Computed properties of Zr4RhCo3 (P4/mmm)

This crystal was derived from Sc4RuCo3 (P4/mmm) by replacing Ru by Rh, then replacing Sc by Zr.

The geometry is from r2SCAN (VASP, 450 eV cutoff) under symmetry constraints. Single-point runs followed with TASK (VASP). Values from PBEsol (VASP) and the machine-learned potential MACE-MPA-0 follow a separate relaxation.

Computing times, on virtual CPUs of a shared Intel Xeon server
Method | k-points | One run
r2SCAN (VASP) | 11×11×3 | not given
r2SCAN (GPAW) | 11×11×3 | 1.9 min on 8 CPUs
PBEsol (VASP) | 11×11×3 | not given
TASK (VASP) | 11×11×3 | not given
rSCAN (GPAW) | 11×11×3 | 2 min on 8 CPUs
MACE-MPA-0 | n/a | under 1 s on 1 CPU
PBEsol+DMFT (w2dynamics) | 12×12×4 | not given
One run is the wall time to compute the 8-atom cell from scratch, at fixed geometry with those k-points, plus any analysis of its bands, orbitals and charges, which differs between methods. DMFT's k-points and times are for primitive cells, which can have fewer atoms, and one run covers its bands and all the iterations of its loop.

The properties listed below are for a state with no moment on Co. TASK is a meta-GGA for band gaps, whose exchange depends strongly on the kinetic energy density, with LDA correlation. The density of states is a broadened average over interpolated bands, and can be 20% or more from the value at the Fermi level itself.

The crystal is tetragonal (P4/mmm). Its primitive cell in POSCAR format:
Zr4RhCo3
1.0
3.1614 0 0
0 3.1614 0
0 0 13.0133
Zr Co Rh
4 3 1
Direct
0 0 0.1215
0 0 0.8785
0 0 0.3654
0 0 0.6346
0.5 0.5 0
0.5 0.5 0.2433
0.5 0.5 0.7567
0.5 0.5 0.5

Property | r2SCAN | PBEsol | MACE-MPA-0 | TASK
Formation energy (eV/atom) | −0.329 | −0.417 | −0.401 | n/a
Volume per atom (Å³) | 16.26 | 15.86 | 16.72 | n/a
Bulk modulus (GPa) | n/a | n/a | 132 | n/a
Density of states at E_F (states/eV per atom) | 1.05 | 1.05 | n/a | 0.96

It has no band gap in r2SCAN, and the states at the Fermi level are mainly Co d and Zr d. The hybrid HSE06 in the program VASP has no result, as it failed a test of convergence. Dynamical mean-field theory (PBEsol+DMFT in w2dynamics; U = 7.3 eV and J = 0.88 eV on Co d; U = 4.5 eV and J = 0.67 eV on Rh d) describes the paramagnet at 600 K. Such results depend on U and J. The paramagnet is a Fermi liquid. It has a mass enhancement of 1.5 and no large unscreened d moment.

At 0 K, MACE-MPA-0 finds no imaginary vibration in a supercell of 32 atoms.